Relaxed structures: AlBP2

Films of AlBP2 with (100) faces were cut to different thicknesses. Each has the bulk's composition, and bare surfaces. Indices refer to the conventional cell of the ordered crystal (Pmn21). The in-plane lattice was held at the bulk's, and all atoms relaxed.

AlBP2 (Pmn21), relaxed in HSE06:
{"group": "Pmn2_1", "cell": {"a": 3.463, "b": 6.32, "c": 5.712}, "sites": [["Al", "2a", 0, 0.4186, 0.498], ["B", "2a", 0, 0.0635, 0.9977], ["P", "2a", 0, 0.065, 0.3569], ["P", "2a", 0, 0.3617, 0.8974]]}

AlBP2 (Pmn21), relaxed in r2SCAN+D3(BJ):
{"group": "Pmn2_1", "cell": {"a": 3.457, "b": 6.304, "c": 5.71}, "sites": [["Al", "2a", 0, 0.4186, 0.4982], ["B", "2a", 0, 0.0638, 0.998], ["P", "2a", 0, 0.0656, 0.3571], ["P", "2a", 0, 0.3624, 0.8967]]}

The (100) surface of AlBP2 (Pmn21), 5.2 Å film, relaxed in HSE06:
12
Lattice="6.3237 0 0 0 5.711 0 0 0 16.4511" pbc="T T F"
P 3.912 2.356 6.165
Al 3.981 0.109 6.633
P 6.019 4.74 6.557
B 5.567 2.938 6.946
P 0.377 1.94 8.226
Al 2.722 2.766 8.226
P 2.389 5.107 8.226
B 0.425 5.595 8.226
B 5.567 2.938 9.505
Al 3.981 0.109 9.819
P 6.019 4.74 9.895
P 3.912 2.356 10.286

The (100) surface of AlBP2 (Pmn21), 5.2 Å film, relaxed in PBEsol:
12
Lattice="6.3278 0 0 0 5.6853 0 0 0 16.4511" pbc="T T F"
P 3.915 2.363 6.156
Al 3.986 0.106 6.634
P 6.038 4.718 6.552
B 5.565 2.924 6.959
P 0.372 1.924 8.226
Al 2.727 2.734 8.226
P 2.381 5.085 8.226
B 0.416 5.569 8.226
B 5.565 2.924 9.492
Al 3.986 0.106 9.817
P 6.038 4.718 9.899
P 3.915 2.363 10.295

The (100) surface of AlBP2 (Pmn21), 5.2 Å film, relaxed in r2SCAN:
12
Lattice="6.3234 0 0 0 5.7381 0 0 0 16.4511" pbc="T T F"
P 3.91 2.36 6.17
Al 3.981 0.112 6.628
P 6.016 4.762 6.55
B 5.568 2.955 6.938
P 0.377 1.954 8.226
Al 2.716 2.783 8.226
P 2.398 5.126 8.226
B 0.427 5.622 8.226
B 5.568 2.955 9.514
Al 3.981 0.112 9.823
P 6.016 4.762 9.901
P 3.91 2.36 10.281

The (100) surface of AlBP2 (Pmn21), 5.2 Å film, relaxed in r2SCAN+D3(BJ):
12
Lattice="6.3079 0 0 0 5.707 0 0 0 16.4511" pbc="T T F"
P 3.894 2.352 6.166
P 6.008 4.74 6.549
Al 3.969 0.107 6.623
B 5.555 2.937 6.935
P 0.375 1.943 8.226
Al 2.709 2.762 8.226
P 2.395 5.1 8.226
B 0.428 5.593 8.226
B 5.555 2.937 9.516
Al 3.969 0.107 9.828
P 6.008 4.74 9.902
P 3.894 2.352 10.286

The (100) surface of AlBP2 (Pmn21), 8.6 Å film, relaxed in HSE06:
20
Lattice="6.3237 0 0 0 5.711 0 0 0 19.9023" pbc="T T F"
P 3.974 2.385 6.054
Al 3.93 0.183 6.628
P 5.909 4.748 6.756
B 5.541 2.927 7.036
Al 2.695 2.799 8.016
P 2.35 5.111 8.117
P 0.397 1.975 8.28
B 0.451 5.644 8.3
P 3.984 2.267 9.951
B 5.929 2.8 9.951
P 6.008 4.85 9.951
Al 3.751 5.64 9.951
P 0.397 1.975 11.623
B 0.451 5.644 11.602
P 2.35 5.111 11.786
Al 2.695 2.799 11.886
B 5.541 2.927 12.866
P 5.909 4.748 13.146
Al 3.93 0.183 13.274
P 3.974 2.385 13.849

The (100) surface of AlBP2 (Pmn21), 8.6 Å film, relaxed in PBEsol:
20
Lattice="6.3278 0 0 0 5.6853 0 0 0 19.9023" pbc="T T F"
P 3.978 2.396 6.041
Al 3.927 0.188 6.631
P 5.915 4.728 6.771
B 5.538 2.909 7.047
Al 2.703 2.772 8.017
P 2.341 5.088 8.121
P 0.395 1.964 8.283
B 0.449 5.622 8.309
P 4.003 2.259 9.951
B 5.943 2.787 9.951
P 6.018 4.823 9.951
Al 3.758 5.602 9.951
P 0.395 1.964 11.619
B 0.449 5.622 11.593
P 2.341 5.088 11.782
Al 2.703 2.772 11.885
B 5.538 2.909 12.855
P 5.915 4.728 13.131
Al 3.927 0.188 13.271
P 3.978 2.396 13.861

The (100) surface of AlBP2 (Pmn21), 8.6 Å film, relaxed in r2SCAN:
20
Lattice="6.3234 0 0 0 5.7381 0 0 0 19.9023" pbc="T T F"
P 3.971 2.387 6.056
Al 3.932 0.182 6.62
P 5.911 4.77 6.741
B 5.546 2.944 7.021
Al 2.691 2.816 8.014
P 2.358 5.131 8.113
P 0.398 1.988 8.271
B 0.452 5.671 8.293
P 3.972 2.275 9.951
B 5.923 2.815 9.951
P 6.004 4.877 9.951
Al 3.748 5.677 9.951
P 0.398 1.988 11.631
B 0.452 5.671 11.61
P 2.358 5.131 11.789
Al 2.691 2.816 11.888
B 5.546 2.944 12.881
P 5.911 4.77 13.161
Al 3.932 0.182 13.283
P 3.971 2.387 13.846

The (100) surface of AlBP2 (Pmn21), 8.6 Å film, relaxed in r2SCAN+D3(BJ):
20
Lattice="6.3079 0 0 0 5.707 0 0 0 19.9023" pbc="T T F"
P 3.956 2.38 6.057
Al 3.918 0.178 6.621
P 5.901 4.749 6.745
B 5.532 2.927 7.024
Al 2.685 2.796 8.019
P 2.352 5.104 8.121
P 0.397 1.977 8.276
B 0.451 5.641 8.298
P 3.965 2.263 9.951
B 5.911 2.801 9.951
P 5.99 4.85 9.951
Al 3.74 5.642 9.951
P 0.397 1.977 11.626
B 0.451 5.641 11.604
P 2.352 5.104 11.782
Al 2.685 2.796 11.883
B 5.532 2.927 12.878
P 5.901 4.749 13.157
Al 3.918 0.178 13.282
P 3.956 2.38 13.845

The (100) surface of AlBP2 (Pmn21), 12.1 Å film, relaxed in HSE06:
28
Lattice="6.3237 0 0 0 5.711 0 0 0 23.3534" pbc="T T F"
P 4.005 2.406 6.007
Al 3.898 0.213 6.599
P 5.859 4.762 6.848
B 5.533 2.931 7.074
Al 2.695 2.82 7.946
P 2.319 5.123 8.068
P 0.402 1.992 8.325
B 0.435 5.661 8.365
P 4.004 2.264 9.849
Al 3.738 5.653 9.882
B 5.924 2.807 10.01
P 5.982 4.857 10.028
P 0.402 1.993 11.677
Al 2.653 2.792 11.677
P 2.361 5.102 11.677
B 0.459 5.651 11.677
B 5.924 2.807 13.343
P 5.982 4.857 13.326
P 4.004 2.264 13.504
Al 3.738 5.653 13.472
P 0.402 1.992 15.028
B 0.435 5.661 14.989
P 2.319 5.123 15.285
Al 2.695 2.82 15.407
B 5.533 2.931 16.28
P 5.859 4.762 16.505
Al 3.898 0.213 16.755
P 4.005 2.406 17.346

The (100) surface of AlBP2 (Pmn21), 12.1 Å film, relaxed in PBEsol:
28
Lattice="6.3278 0 0 0 5.6853 0 0 0 23.3534" pbc="T T F"
P 4.011 2.419 5.996
Al 3.888 0.221 6.601
P 5.856 4.744 6.878
B 5.526 2.914 7.094
Al 2.703 2.795 7.948
P 2.305 5.101 8.072
P 0.4 1.983 8.337
B 0.431 5.641 8.385
P 4.024 2.255 9.848
Al 3.744 5.615 9.878
B 5.94 2.795 10.017
P 5.992 4.831 10.037
P 0.404 1.98 11.677
Al 2.662 2.763 11.677
P 2.356 5.078 11.677
B 0.459 5.626 11.677
B 5.94 2.795 13.336
P 5.992 4.831 13.316
P 4.024 2.255 13.506
Al 3.744 5.615 13.475
P 0.4 1.983 15.016
B 0.431 5.641 14.969
P 2.305 5.101 15.281
Al 2.703 2.795 15.406
B 5.526 2.914 16.259
P 5.856 4.744 16.476
Al 3.888 0.221 16.753
P 4.011 2.419 17.357

The (100) surface of AlBP2 (Pmn21), 12.1 Å film, relaxed in r2SCAN:
28
Lattice="6.3234 0 0 0 5.7381 0 0 0 23.3534" pbc="T T F"
P 4.002 2.406 6.006
Al 3.902 0.208 6.585
P 5.866 4.784 6.821
B 5.54 2.948 7.05
Al 2.692 2.835 7.942
P 2.33 5.142 8.062
P 0.403 2.004 8.31
B 0.438 5.687 8.349
P 3.99 2.272 9.848
Al 3.735 5.69 9.882
B 5.916 2.822 10.005
P 5.977 4.883 10.021
P 0.401 2.006 11.677
Al 2.648 2.813 11.677
P 2.365 5.123 11.677
B 0.459 5.678 11.677
B 5.916 2.822 13.349
P 5.977 4.883 13.333
P 3.99 2.272 13.505
Al 3.735 5.69 13.471
P 0.403 2.004 15.044
B 0.438 5.687 15.005
P 2.33 5.142 15.291
Al 2.692 2.835 15.412
B 5.54 2.948 16.303
P 5.866 4.784 16.533
Al 3.902 0.208 16.768
P 4.002 2.406 17.347

The (100) surface of AlBP2 (Pmn21), 12.1 Å film, relaxed in r2SCAN+D3(BJ):
28
Lattice="6.3079 0 0 0 5.707 0 0 0 23.3534" pbc="T T F"
P 3.988 2.399 6.015
Al 3.887 0.205 6.595
P 5.855 4.763 6.834
B 5.526 2.931 7.062
Al 2.686 2.815 7.954
P 2.323 5.115 8.078
P 0.403 1.994 8.323
B 0.437 5.658 8.363
P 3.984 2.26 9.855
Al 3.726 5.654 9.89
B 5.905 2.808 10.012
P 5.962 4.857 10.028
P 0.401 1.995 11.677
Al 2.643 2.793 11.677
P 2.357 5.095 11.677
B 0.456 5.649 11.677
B 5.905 2.808 13.341
P 5.962 4.857 13.325
P 3.984 2.26 13.499
Al 3.726 5.654 13.463
P 0.403 1.994 15.031
B 0.437 5.658 14.99
P 2.323 5.115 15.276
Al 2.686 2.815 15.399
B 5.526 2.931 16.292
P 5.855 4.763 16.519
Al 3.887 0.205 16.759
P 3.988 2.399 17.338

The (100) surface of AlBP2 (Pmn21), 15.5 Å film, relaxed in HSE06:
36
Lattice="6.3237 0 0 0 5.711 0 0 0 26.8045" pbc="T T F"
P 4.016 2.421 5.99
Al 3.88 0.233 6.591
P 5.828 4.772 6.898
B 5.523 2.938 7.097
Al 2.695 2.833 7.92
P 2.298 5.133 8.046
P 0.403 2.004 8.35
B 0.425 5.674 8.4
P 4.009 2.268 9.812
Al 3.726 5.66 9.848
B 5.923 2.814 10.041
P 5.967 4.866 10.069
Al 2.652 2.801 11.619
P 2.346 5.104 11.63
P 0.409 1.999 11.718
B 0.448 5.657 11.73
P 4.03 2.249 13.402
B 5.93 2.806 13.402
P 5.968 4.854 13.402
Al 3.73 5.659 13.402
P 0.409 1.999 15.086
B 0.448 5.657 15.074
Al 2.652 2.801 15.186
P 2.346 5.104 15.174
P 5.967 4.866 16.735
B 5.923 2.814 16.764
P 4.009 2.268 16.993
Al 3.726 5.66 16.956
B 0.425 5.674 18.405
P 0.403 2.004 18.455
P 2.298 5.133 18.758
Al 2.695 2.833 18.884
B 5.523 2.938 19.707
P 5.828 4.772 19.906
Al 3.88 0.233 20.214
P 4.016 2.421 20.815

The (100) surface of AlBP2 (Pmn21), 15.5 Å film, relaxed in PBEsol:
36
Lattice="6.3278 0 0 0 5.6853 0 0 0 26.8045" pbc="T T F"
P 4.024 2.436 5.983
Al 3.866 0.245 6.597
P 5.817 4.756 6.944
B 5.513 2.92 7.129
Al 2.702 2.81 7.924
P 2.28 5.112 8.052
P 0.401 1.996 8.371
B 0.419 5.655 8.431
P 4.032 2.259 9.812
Al 3.731 5.622 9.843
B 5.94 2.803 10.057
P 5.975 4.841 10.09
Al 2.662 2.774 11.619
P 2.338 5.081 11.63
P 0.412 1.987 11.727
B 0.447 5.633 11.741
P 4.053 2.239 13.402
B 5.948 2.794 13.402
P 5.981 4.829 13.402
Al 3.736 5.62 13.402
P 0.412 1.987 15.078
B 0.447 5.633 15.064
Al 2.662 2.774 15.186
P 2.338 5.081 15.175
B 5.94 2.803 16.747
P 5.975 4.841 16.714
P 4.032 2.259 16.993
Al 3.731 5.622 16.961
P 0.401 1.996 18.433
B 0.419 5.655 18.373
P 2.28 5.112 18.753
Al 2.702 2.81 18.881
B 5.513 2.92 19.675
P 5.817 4.756 19.861
Al 3.866 0.245 20.208
P 4.024 2.436 20.821

The (100) surface of AlBP2 (Pmn21), 15.5 Å film, relaxed in r2SCAN:
36
Lattice="6.3234 0 0 0 5.7381 0 0 0 26.8045" pbc="T T F"
P 4.014 2.419 5.984
Al 3.887 0.227 6.571
P 5.84 4.794 6.86
B 5.533 2.955 7.066
Al 2.693 2.848 7.911
P 2.312 5.151 8.036
P 0.405 2.015 8.327
B 0.429 5.698 8.375
P 3.995 2.276 9.808
Al 3.723 5.697 9.846
B 5.915 2.829 10.028
P 5.962 4.892 10.054
Al 2.647 2.822 11.616
P 2.351 5.124 11.628
P 0.407 2.012 11.711
B 0.448 5.685 11.722
P 4.016 2.257 13.402
B 5.921 2.82 13.402
P 5.962 4.881 13.402
Al 3.727 5.695 13.402
P 0.407 2.012 15.093
B 0.448 5.685 15.082
Al 2.647 2.822 15.188
P 2.351 5.124 15.176
B 5.915 2.829 16.777
P 5.962 4.892 16.75
P 3.995 2.276 16.997
Al 3.723 5.697 16.959
B 0.429 5.698 18.429
P 0.405 2.015 18.478
P 2.312 5.151 18.769
Al 2.693 2.848 18.893
B 5.533 2.955 19.739
P 5.84 4.794 19.944
Al 3.887 0.227 20.233
P 4.014 2.419 20.82

The (100) surface of AlBP2 (Pmn21), 15.5 Å film, relaxed in r2SCAN+D3(BJ):
36
Lattice="6.3079 0 0 0 5.707 0 0 0 26.8045" pbc="T T F"
P 4 2.413 6.001
Al 3.871 0.223 6.589
P 5.827 4.773 6.884
B 5.52 2.937 7.086
Al 2.687 2.828 7.932
P 2.304 5.124 8.059
P 0.405 2.005 8.349
B 0.427 5.67 8.399
P 3.99 2.264 9.822
Al 3.714 5.662 9.862
B 5.904 2.815 10.044
P 5.947 4.866 10.071
Al 2.642 2.802 11.624
P 2.341 5.096 11.636
P 0.408 2.001 11.72
B 0.445 5.656 11.731
P 4.012 2.245 13.402
B 5.911 2.806 13.402
P 5.947 4.855 13.402
Al 3.718 5.659 13.402
P 0.408 2.001 15.085
B 0.445 5.656 15.073
Al 2.642 2.802 15.181
P 2.341 5.096 15.169
P 5.947 4.866 16.733
B 5.904 2.815 16.761
Al 3.714 5.662 16.943
P 3.99 2.264 16.983
B 0.427 5.67 18.405
P 0.405 2.005 18.456
P 2.304 5.124 18.745
Al 2.687 2.828 18.873
B 5.52 2.937 19.718
P 5.827 4.773 19.921
Al 3.871 0.223 20.216
P 4 2.413 20.803
